Relaxed structures: BaLaAu4

Films of BaLaAu4 with (100) faces were cut to different thicknesses. Each has the bulk's composition, and bare surfaces. The in-plane lattice was held at the bulk's, and all atoms relaxed.

The (100) surface of BaLaAu4 (I-4m2), 4.2 Å film, relaxed in r2SCAN:
12
Lattice="17.8297 0 0 0 4.2569 0 0 0 15.0993" pbc="T T F"
Au 5.869 0 5.898
Ba 8.649 2.128 6.35
Au 16.292 2.128 6.493
Au 1.277 2.128 6.979
La 13.955 0 7.126
Au 11.905 2.128 7.426
Au 2.99 0 7.673
La 5.04 2.128 7.973
Au 10.192 0 8.12
Au 7.378 0 8.607
Ba 17.563 0 8.749
Au 14.783 2.128 9.201

The (100) surface of BaLaAu4 (I-4m2), 4.2 Å film, relaxed in PBEsol:
12
Lattice="17.7052 0 0 0 4.1889 0 0 0 15.0993" pbc="T T F"
Au 5.717 0 6.077
Ba 8.544 2.094 6.379
Au 16.23 2.094 6.488
La 13.89 0 6.969
Au 1.279 2.094 7.046
Au 11.88 2.094 7.528
Au 3.028 0 7.571
Au 10.132 0 8.053
La 5.038 2.094 8.131
Au 7.378 0 8.612
Ba 17.397 0 8.72
Au 14.57 2.094 9.022

The (100) surface of BaLaAu4 (I-4m2), 6.3 Å film, relaxed in r2SCAN:
18
Lattice="17.8297 0 0 0 4.2569 0 0 0 17.1987" pbc="T T F"
Au 16.222 2.128 6.122
Au 1.183 2.128 6.429
Ba 8.818 2.128 6.508
Au 5.752 0 6.63
La 13.83 0 6.735
Au 2.993 0 6.784
Au 7.643 0 8.599
Au 10.442 0 8.599
Ba 17.817 0 8.599
La 4.298 2.128 8.599
Au 12.161 2.128 8.599
Au 14.968 2.128 8.599
Au 2.993 0 10.415
La 13.83 0 10.464
Au 5.752 0 10.568
Ba 8.818 2.128 10.691
Au 1.183 2.128 10.769
Au 16.222 2.128 11.076

The (100) surface of BaLaAu4 (I-4m2), 6.3 Å film, relaxed in PBEsol:
18
Lattice="17.7052 0 0 0 4.1889 0 0 0 17.1987" pbc="T T F"
Au 16.131 2.094 6.173
Au 1.161 2.094 6.447
Ba 8.847 2.094 6.564
Au 2.931 0 6.721
Au 5.642 0 6.808
La 13.738 0 6.755
Au 7.647 0 8.599
Au 10.397 0 8.599
Ba 17.684 0 8.599
La 4.139 2.094 8.599
Au 12.124 2.094 8.599
Au 14.883 2.094 8.599
Au 5.642 0 10.391
La 13.738 0 10.443
Au 2.931 0 10.478
Ba 8.847 2.094 10.635
Au 1.161 2.094 10.751
Au 16.131 2.094 11.026

The (100) surface of BaLaAu4 (I-4m2), 8.4 Å film, relaxed in r2SCAN:
24
Lattice="17.8297 0 0 0 4.2569 0 0 0 19.2981" pbc="T T F"
Ba 8.716 2.128 6.084
Au 5.728 0 6.21
Au 1.104 2.128 6.561
Au 16.121 2.128 6.57
Au 2.945 0 6.69
La 13.737 0 7.181
Au 10.491 0 7.967
Au 7.73 0 8.188
La 4.479 2.128 8.196
Au 12.074 2.128 8.717
Ba 0.097 0 8.79
Au 14.841 2.128 9.123
Au 5.927 0 10.175
Ba 9.012 2.128 10.508
Au 3.159 0 10.581
La 13.394 0 11.102
Au 16.644 2.128 11.111
Au 1.576 2.128 11.331
La 4.822 2.128 12.117
Au 11.86 2.128 12.608
Au 7.206 0 12.728
Au 10.019 0 12.737
Au 14.643 2.128 13.088
Ba 17.63 0 13.214

The (100) surface of BaLaAu4 (I-4m2), 8.4 Å film, relaxed in PBEsol:
24
Lattice="17.7052 0 0 0 4.1889 0 0 0 19.2981" pbc="T T F"
Ba 8.679 2.094 6.118
Au 5.639 0 6.307
Au 2.897 0 6.65
Au 1.089 2.094 6.623
Au 16.038 2.094 6.678
La 13.679 0 7.241
Au 10.42 0 8.014
Au 7.688 0 8.151
La 4.386 2.094 8.211
Au 12.016 2.094 8.742
Ba 0.104 0 8.84
Au 14.742 2.094 9.181
Au 5.89 0 10.117
Ba 8.957 2.094 10.458
Au 3.164 0 10.556
La 13.239 0 11.087
Au 16.541 2.094 11.147
Au 1.568 2.094 11.284
La 4.827 2.094 12.057
Au 7.186 0 12.62
Au 11.749 2.094 12.648
Au 9.942 0 12.675
Au 14.492 2.094 12.991
Ba 17.531 0 13.18
